Relaxed structures: GaSe

In GaSe, one Ga atom in 14 (site 1 of 2) was replaced by Ag, Pt or Au. All runs used one cell of 28 atoms, in which the atoms and the lattice relaxed.

Ag substituting for Ga (site 1 of 2) in GaSe (R3m), 1 in 14, relaxed in r2SCAN+D3(BJ):
{"group": "R3", "cell": {"a": 10.063, "c": 23.54}, "sites": [["Ag", "3a", 0, 0, 0.993], ["Ga", "3a", 0, 0, 0.1012], ["Ga", "9b", 0.0402, 0.2338, 0.6614], ["Ga", "9b", 0.0454, 0.2317, 0.7644], ["Ga", "9b", 0.1408, 0.7064, 0.0975], ["Ga", "9b", 0.1434, 0.7106, 0.9944], ["Se", "3a", 0, 0, 0.2797], ["Se", "3a", 0, 0, 0.4814], ["Se", "9b", 0.049, 0.24, 0.1428], ["Se", "9b", 0.052, 0.2546, 0.9499], ["Se", "9b", 0.1389, 0.7072, 0.2807], ["Se", "9b", 0.1428, 0.7135, 0.4814]]}

Ag substituting for Ga (site 1 of 2) in GaSe (R3m), 1 in 14, relaxed in rVV10:
{"group": "R3", "cell": {"a": 10.301, "c": 23.458}, "sites": [["Ag", "3a", 0, 0, 0.0101], ["Ga", "3a", 0, 0, 0.8997], ["Ga", "9b", 0.0429, 0.8081, 0.5676], ["Ga", "9b", 0.0464, 0.8104, 0.6733], ["Ga", "9b", 0.1386, 0.431, 0.0064], ["Ga", "9b", 0.1451, 0.4328, 0.9008], ["Se", "3a", 0, 0, 0.5168], ["Se", "3a", 0, 0, 0.7215], ["Se", "9b", 0.0408, 0.8055, 0.3877], ["Se", "9b", 0.0466, 0.8092, 0.1833], ["Se", "9b", 0.1305, 0.4122, 0.7206], ["Se", "9b", 0.1426, 0.4278, 0.5201]]}

Pt substituting for Ga (site 1 of 2) in GaSe (R3m), 1 in 14, spin-polarized, relaxed in r2SCAN+D3(BJ):
{"group": "R3", "cell": {"a": 10.007, "c": 23.64}, "sites": [["Ga", "3a", 0, 0, 0.9115], ["Ga", "9b", 0.041, 0.8088, 0.6703], ["Ga", "9b", 0.0424, 0.8086, 0.5679], ["Ga", "9b", 0.1444, 0.4349, 0.0037], ["Ga", "9b", 0.146, 0.4331, 0.9013], ["Pt", "3a", 0, 0, 0.0135], ["Se", "3a", 0, 0, 0.5178], ["Se", "3a", 0, 0, 0.7205], ["Se", "9b", 0.0432, 0.8066, 0.3863], ["Se", "9b", 0.0475, 0.8098, 0.1848], ["Se", "9b", 0.1338, 0.416, 0.715], ["Se", "9b", 0.1471, 0.4335, 0.5256]]}

Pt substituting for Ga (site 1 of 2) in GaSe (R3m), 1 in 14, spin-polarized, relaxed in rVV10:
{"group": "R3", "cell": {"a": 10.253, "c": 23.534}, "sites": [["Ga", "3a", 0, 0, 0.9105], ["Ga", "9b", 0.0432, 0.8093, 0.6716], ["Ga", "9b", 0.0443, 0.8089, 0.5666], ["Ga", "9b", 0.1432, 0.433, 0.0051], ["Ga", "9b", 0.1449, 0.4317, 0.9], ["Pt", "3a", 0, 0, 0.0149], ["Se", "3a", 0, 0, 0.5159], ["Se", "3a", 0, 0, 0.7222], ["Se", "9b", 0.0435, 0.8066, 0.3883], ["Se", "9b", 0.0476, 0.8098, 0.1827], ["Se", "9b", 0.1348, 0.4174, 0.7183], ["Se", "9b", 0.1472, 0.434, 0.5221]]}

Au substituting for Ga (site 1 of 2) in GaSe (R3m), 1 in 14, relaxed in r2SCAN+D3(BJ):
{"group": "R3", "cell": {"a": 10.056, "c": 23.537}, "sites": [["Au", "3a", 0, 0, 0.99], ["Ga", "3a", 0, 0, 0.0949], ["Ga", "9b", 0.0403, 0.2319, 0.662], ["Ga", "9b", 0.0455, 0.2323, 0.765], ["Ga", "9b", 0.1412, 0.7073, 0.0982], ["Ga", "9b", 0.1428, 0.7081, 0.9952], ["Se", "3a", 0, 0, 0.2794], ["Se", "3a", 0, 0, 0.4819], ["Se", "9b", 0.0481, 0.2368, 0.1417], ["Se", "9b", 0.0525, 0.256, 0.9509], ["Se", "9b", 0.1389, 0.7073, 0.2805], ["Se", "9b", 0.1429, 0.7136, 0.4818]]}

Au substituting for Ga (site 1 of 2) in GaSe (R3m), 1 in 14, relaxed in rVV10:
{"group": "R3", "cell": {"a": 10.297, "c": 23.443}, "sites": [["Au", "3a", 0, 0, 0.0112], ["Ga", "3a", 0, 0, 0.9037], ["Ga", "9b", 0.0434, 0.8084, 0.5672], ["Ga", "9b", 0.0446, 0.81, 0.6729], ["Ga", "9b", 0.14, 0.4325, 0.006], ["Ga", "9b", 0.1449, 0.4324, 0.9004], ["Se", "3a", 0, 0, 0.5164], ["Se", "3a", 0, 0, 0.7219], ["Se", "9b", 0.0408, 0.8055, 0.3879], ["Se", "9b", 0.0468, 0.8093, 0.1831], ["Se", "9b", 0.1302, 0.4117, 0.7199], ["Se", "9b", 0.1443, 0.4301, 0.5208]]}

Au substituting for Ga (site 1 of 2) in GaSe (R3m), 1 in 14, relaxed in r2SCAN+rVV10:
{"group": "R3", "cell": {"a": 10.057, "c": 23.518}, "sites": [["Au", "3a", 0, 0, 0.9899], ["Ga", "3a", 0, 0, 0.0948], ["Ga", "9b", 0.0403, 0.2319, 0.662], ["Ga", "9b", 0.0455, 0.2323, 0.7651], ["Ga", "9b", 0.1412, 0.7073, 0.0983], ["Ga", "9b", 0.1428, 0.7081, 0.9951], ["Se", "3a", 0, 0, 0.2792], ["Se", "3a", 0, 0, 0.4821], ["Se", "9b", 0.0481, 0.2368, 0.142], ["Se", "9b", 0.0525, 0.2559, 0.9507], ["Se", "9b", 0.1389, 0.7073, 0.2803], ["Se", "9b", 0.1428, 0.7136, 0.4821]]}
